Relaxed structures: Cu2SnS3

Films of Cu2SnS3 were cut with (100) or (110) faces. Each has the bulk's composition, and bare surfaces. Indices refer to the conventional cell of the ordered crystal (Cmc21). The in-plane lattice was held at the bulk's, and all atoms relaxed.

The (110) surface of Cu2SnS3 (Cmc21), 11.4 Å film, relaxed in r2SCAN (VASP):
24
Lattice="6.6064 0 0 0 6.3371 0 0 0 22.476" pbc="T T F"
S 2.085 0.805 6.399
S 4.482 4.123 6.364
Cu 3.978 6.184 6.978
Sn 2.587 2.973 7.176
Cu 5.385 3.179 8.247
Cu 1.1 0.046 8.319
S 5.551 0.898 8.255
S 0.915 4.125 8.455
Sn 4.317 0.172 10.186
Cu 2.137 3.186 10.171
S 4.353 3.997 10.217
S 2.032 0.897 10.3
S 1.281 4.066 12.176
Cu 1.177 0.018 12.305
S 5.567 0.829 12.259
Sn 5.603 3.34 12.29
S 2.398 0.956 14.021
Cu 4.535 0.01 14.229
Cu 2.213 3.214 14.157
S 4.369 4.067 14.221
Sn 0.726 6.141 15.3
Cu 5.942 3.015 15.498
S 5.438 0.954 16.112
S 1.229 3.974 16.077

The (110) surface of Cu2SnS3 (Cmc21), 11.4 Å film, relaxed in PBEsol (VASP):
24
Lattice="6.5624 0 0 0 6.293 0 0 0 22.476" pbc="T T F"
S 2.063 0.797 6.438
S 4.471 4.105 6.405
Cu 3.934 6.138 7.029
Sn 2.601 2.942 7.284
S 5.529 0.897 8.242
Cu 1.098 0.051 8.344
Cu 5.349 3.154 8.284
S 0.88 4.112 8.501
Sn 4.279 0.169 10.177
Cu 2.125 3.165 10.178
S 4.312 3.946 10.213
S 1.983 0.896 10.307
S 1.308 4.042 12.169
Cu 1.166 0.019 12.298
S 5.542 0.799 12.264
Sn 5.575 3.315 12.299
S 2.411 0.965 13.975
Cu 2.193 3.197 14.132
Cu 4.504 0.007 14.192
S 4.325 4.043 14.234
Sn 0.69 6.089 15.192
Cu 5.92 2.992 15.447
S 1.229 3.944 16.038
S 5.382 0.959 16.071
